Computed properties of NaK3S2 (Fd-3m)

This crystal was modelled from NaAg3S2 (Fd-3m) by replacing Ag by K.

We optimised the atoms and lattice with plane-wave LDA in VASP, keeping the symmetry. We then ran the hybrid HSE06@PBE (GPAW) and r2SCAN (GPAW) on the result. For comparison we relaxed it with the machine-learned potential MACE-MPA-0.

Computing times, on virtual CPUs of a shared server
Method | k-points | One run
LDA (VASP) | 3×3×3 | not given
r2SCAN (GPAW) | 3×3×3 | 11 min on 8 CPUs
HSE06@PBE (GPAW) | 2×2×2 | 3.6 min on 8 CPUs
MACE-MPA-0 | n/a | 1.1 s on 1 CPU
One run is the wall time to compute the 24-atom cell from scratch, at fixed geometry with those k-points, plus any analysis of its bands, orbitals and charges, which differs between methods.

A machine-learned potential finds that this structure, once disturbed, distorts and gains at least 155 meV per atom. The formation energy's elemental references include the S8 molecule.

The crystal is cubic, Fd-3m (No. 227, origin choice 1), with a = 13.903 Å. Its sites are Na 16c (0.1250, 0.1250, 0.1250); S 32e (0.1407, 0.1407, 0.3593); K 48f (0, 0, 0.2760).

Property | Method and value
Band gap (eV) | LDA gives 1.67, HSE06@PBE gives 2.83, r2SCAN gives 2.31
Formation energy (eV/atom) | LDA gives −0.977, MACE-MPA-0 gives −0.858
Volume per atom (Å³) | LDA gives 27.99, MACE-MPA-0 gives 31.08
Harmonic-mean electron mass (m_e) | LDA gives 0.302
Harmonic-mean hole mass (m_e) | LDA gives 2.54
Long-wavelength refractive index | LDA gives 1.94
Highest TO phonon at Γ (cm⁻¹) | LDA gives 214, MACE-MPA-0 gives 204

In LDA the gap is direct; the valence edge is mainly S p; the conduction edge is mainly S s and K s.

At 0 K, LDA finds it unstable, with imaginary vibration at the zone centre (down to 117i cm⁻¹).